Computed properties of Hf3Ti3NiAl2 (Amm2)

Hf3Ti3NiAl2 was derived from Hf3Ti3PtAl2 (Amm2; itself made from Hf6PtAl2 by substitution) by replacing Pt by Ni.

Method
Structure relaxed by PBEsol in the program Quantum ESPRESSO. Relaxed separately: the machine-learned potential MACE-MPA-0 and RPBE (VASP).

Computing times, on virtual CPUs of a shared server
Method | k-points | One run
PBEsol (Quantum ESPRESSO) | 9×5×5 | 6.8 min on 8 CPUs
RPBE (VASP) | 9×5×5 | not given
MACE-MPA-0 | n/a | under 1 s on 1 CPU
One run is the wall time to compute the 9-atom cell from scratch, at fixed geometry with those k-points, plus any analysis of its bands, orbitals and charges, which differs between methods.

The density of states is a broadened average over interpolated bands, and can be 20% or more from the value at the Fermi level itself. The properties listed below are for a state with no moment on Ni.

Structure
The crystal is orthorhombic (Amm2). Its primitive cell in extended XYZ format, in Å:
9
Lattice="3.1694 0 0 0 6.5659 3.785 0 -6.5659 3.785" pbc="T T T"
Al 1.585 2.222 3.825
Al 1.585 -2.222 3.825
Ti 1.585 0 5.613
Ti 0 2.593 6.071
Ti 0 -2.593 6.071
Hf 1.585 4.874 4.748
Hf 1.585 -4.874 4.748
Hf 0 0 3.056
Ni 0 0 7.463

Stability
At 0 K, MACE-MPA-0 finds it unstable, with imaginary vibration in a supercell of 36 atoms (down to 50i cm⁻¹).

Properties
Property | PBEsol | MACE-MPA-0 | RPBE
Formation energy (eV/atom) | −0.292 | −0.278 | n/a
Volume per atom (Å³) | 17.50 | 17.87 | 18.50
Bulk modulus (GPa) | n/a | 124 | n/a
Density of states at E_F (states/eV per atom) | 1.12 | n/a | 1.12

It has no band gap in PBEsol, and the states at the Fermi level are mainly Ti d and Hf d.